Computed properties of K4Na4AsPCl2 (Pm)

K4Na4AsPCl2 was built from K2Na2PCl (Pmn21; itself made from KNaSe by substitution) by replacing 50% of the P by As in an ordered pattern.

PBEsol: plane-wave DFT (VASP), gave the structure
HSE03: hybrid DFT (VASP), at the PBEsol geometry
PET-OMat-S: machine-learned potential, relaxed for itself
r2SCAN: meta-GGA DFT (GPAW), at the PBEsol geometry

Computing times, on virtual CPUs of a shared server
Method | k-points | One run
PBEsol (VASP) | 5×3×3 | not given
r2SCAN (GPAW) | 5×3×3 | 8.2 min on 4 CPUs
HSE03 (VASP) | 3×2×2 | not given
PET-OMat-S | n/a | 2.7 s on 1 CPU
One run is the wall time to compute the 12-atom cell from scratch, at fixed geometry with those k-points, plus any analysis of its bands, orbitals and charges, which differs between methods.

The formation energy's elemental references include orthorhombic P.

The crystal is monoclinic (Pm). Its primitive cell in extended XYZ format, in Å:
12
Lattice="4.8876 0 0 0 8.0597 0.0093 0 0.0116 8.7772" pbc="T T T"
Na 0 4.966 5.017
Na 2.444 7.414 3.69
Na 2.444 3.05 0.669
Na 0 0.7 8.153
As 0 7.757 5.293
P 2.444 0.317 0.885
Cl 2.444 4.097 3.517
Cl 0 3.943 7.981
K 0 1.686 2.723
K 0 6.28 1.59
K 2.444 1.82 6.018
K 2.444 6.397 7.183

At 0 K, PBEsol finds no imaginary vibration at the zone centre.

Property | Method and value
Band gap (eV) | PBEsol gives 0.02, HSE03 gives 0.44, r2SCAN gives 0.31
Formation energy (eV/atom) | PBEsol gives −0.801, PET-OMat-S gives −0.851
Volume per atom (Å³) | PBEsol gives 28.81, PET-OMat-S gives 30.96
Bulk modulus (GPa) | PBEsol gives 15, PET-OMat-S gives 8
Shear modulus (GPa) | PBEsol gives 7, PET-OMat-S gives 5
Debye temperature from elasticity (K) | PBEsol gives 201, PET-OMat-S gives 174

The PBEsol gap is so narrow that the bands may be crossed or inverted.